Crystal record: Nb8MnOs6 (Cmm2)

The starting structure is that of Nb3Os2 (Cmm2), with the Nb on one of its sites replaced by Mn.

VASP relaxed the atoms and the lattice in PBE, with PBE PAW potentials (Mn_pv, Nb_pv, Os), a 520 eV cutoff, Gaussian smearing of 0.1 eV and 3×3×5 k-points along the computed cell's own vectors. The spins are collinear and spin–orbit coupling is left out, so no moment has an orbital part. An atom's moment is the part within a sphere round it, so the atoms' moments needn't add up to the cell's. In a test, such moments on V to Ni lay typically 0.2 to 0.4 μB from measured ordered moments. In a test, a search of spin orders like the one below ended with antiparallel spins for three in four known antiferromagnets, and with parallel ones for seven in eight ferromagnets.

Computing times, on virtual CPUs of a shared Intel Xeon server
Method | k-points | Work | Runs | Total CPU time
PBE (VASP) | 3×3×5 | 1 cell of 30 atoms, relaxed | 6 | 8.3 h
A total includes any relaxation, mostly from another method's geometry, and further runs for band edges, spin states, other properties or references, whose cells and meshes can differ.

The PBE formation energy is against the pure elements, each relaxed by the same method, and has no fitted corrections. In a test on known compounds, such values lay typically 0.05 eV per atom from measured enthalpies, and over 0.18 in one case of ten. It doesn't show whether the crystal is stable against other compounds.

The crystal is orthorhombic (Cmm2). Its 30-atom cell in extended XYZ format, in Å:
30
Lattice="6.9918 -6.9692 0 6.9918 6.9692 0 0 0 5.0439" pbc="T T T"
Mn 6.992 -4.441 3.78
Mn 6.992 4.441 3.78
Nb 1.43 0 2.512
Nb 12.553 0 2.512
Nb 6.992 -1.429 5.021
Nb 6.992 1.429 5.021
Nb 2.834 2.33 2.547
Nb 11.149 -2.33 2.547
Nb 4.655 -2.844 0.017
Nb 9.329 2.844 0.017
Nb 11.149 2.33 2.547
Nb 2.834 -2.33 2.547
Nb 9.329 -2.844 0.017
Nb 4.655 2.844 0.017
Nb 9.53 0 3.796
Nb 4.453 0 3.796
Nb 6.992 4.445 1.26
Nb 6.992 -4.445 1.26
Os 6.992 0 2.409
Os 0 0 4.944
Os 8.313 -2.278 2.539
Os 5.671 2.278 2.539
Os 2.264 -1.326 0.001
Os 11.719 1.326 0.001
Os 5.671 -2.278 2.539
Os 8.313 2.278 2.539
Os 11.719 -1.326 0.001
Os 2.264 1.326 0.001
Os 4.451 0 1.267
Os 9.532 0 1.267

Spin moments in μB, in the same order of atoms:
PBE: 2.17 −2.16 0.00 0.00 −0.05 0.05 −0.02 0.02 −0.01 0.01 −0.02 0.02 −0.01 0.01 0.00 0.00 0.27 −0.27 0.00 0.00 0.00 0.00 −0.02 0.02 0.00 0.00 −0.02 0.02 0.00 0.00

Net spin moment of the 30-atom cell: PBE gives 0.00 μB
Formation energy: PBE gives −0.209 eV/atom
Volume: PBE gives 16.38 Å³ per atom

In PBE the state given has antiparallel spins that cancel, and no gap or one of under 0.1 eV. Its spins started with sizes of 4 μB on Mn. The crystal was first relaxed from a start with parallel spins, and one other pattern of signs was then tried at that geometry. That lay 25 meV per atom of Mn below the first state, so it was relaxed in its turn and is the one given. The first had parallel spins, with a net moment of 3.28 μB for this cell. An order that wasn't tried may lie lower. The relaxation kept the symmetry of the atoms and their starting spins. Any distortions of under 0.02 Å were then averaged out.